Relaxed structures: KYIn2Br6

One point defect at a time was put into KYIn2Br6: Y-on-In antisite (site 1 of 2); Y-on-In antisite (site 2 of 2). The perfect cell has 30 atoms. Its lattice was held, and the atoms relaxed.

KYIn2Br6 (R3), relaxed in PBEsol (Quantum ESPRESSO):
{"group": "R3", "cell": {"a": 7.973, "c": 19.964}, "sites": [["Br", "9b", 0.017, 0.402, 0.2328], ["Br", "9b", 0.0656, 0.6757, 0.0708], ["In", "3a", 0, 0, 0.2871], ["In", "3a", 0, 0, 0.7979], ["K", "3a", 0, 0, 0.0031], ["Y", "3a", 0, 0, 0.4927]]}

A neutral Y-on-In antisite (site 2 of 2) in KYIn2Br6 (R3), 30-atom cell, spin-polarized, relaxed in PBEsol (Quantum ESPRESSO):
30
Lattice="-7.9732 0 0 -3.9866 6.905 0 0 0 -19.9635" pbc="T T T"
In -3.987 2.302 -18.947
Br -8.799 2.368 -17.758
Br -5.624 5.006 -17.758
Br -9.496 6.436 -17.758
Y 0 0 -16.285
Y -7.973 4.603 -16.022
Br -6.849 2.208 -14.842
Br -10.61 4.828 -14.842
Br -6.461 6.774 -14.842
K -3.987 2.302 -13.335
In -7.973 4.603 -12.569
Br -5.639 0.308 -11.347
Br -1.434 1.867 -11.347
Br -4.887 4.729 -11.347
Y 0 0 -9.905
In -3.987 2.302 -9.34
Br -6.924 1.894 -8.108
Br -10.844 5.05 -8.108
Br -6.152 6.866 -8.108
K -7.973 4.603 -6.773
In 0 0 -5.813
Br -4.84 0.13 -4.615
Br -1.679 2.649 -4.615
Br -5.441 4.126 -4.615
Y -3.987 2.302 -3.137
In -7.973 4.603 -2.655
Br -2.922 0.429 -1.33
Br -6.141 2.316 -1.33
Br -2.897 4.16 -1.33
K 0 0 -0.174

A neutral Y-on-In antisite (site 2 of 2) in KYIn2Br6 (R3), 30-atom cell, spin-polarized, relaxed in r2SCAN (VASP):
30
Lattice="-8.1392 0 0 -4.0696 7.0488 0 0 0 -19.8482" pbc="T T T"
In -4.07 2.35 -18.802
Br -8.983 2.437 -17.667
Br -5.758 5.1 -17.667
Br -9.677 6.561 -17.667
Y 0 0 -16.172
Y -8.139 4.699 -15.953
Br -6.926 2.3 -14.81
Br -10.824 4.848 -14.81
Br -6.668 6.95 -14.81
K -4.07 2.35 -13.269
In -8.139 4.699 -12.447
Br -5.786 0.392 -11.287
Br -1.516 1.842 -11.287
Br -4.907 4.815 -11.287
Y 0 0 -9.853
In -4.07 2.35 -9.147
Br -7.159 1.95 -8.043
Br -11.01 5.225 -8.043
Br -6.248 6.923 -8.043
K -8.139 4.699 -6.733
In 0 0 -5.7
Br -4.847 0.122 -4.634
Br -1.752 2.79 -4.634
Br -5.61 4.136 -4.634
Y -4.07 2.35 -3.156
In -8.139 4.699 -2.547
Br -2.896 0.507 -1.349
Br -6.252 2.255 -1.349
Br -3.061 4.287 -1.349
K 0 0 -0.133
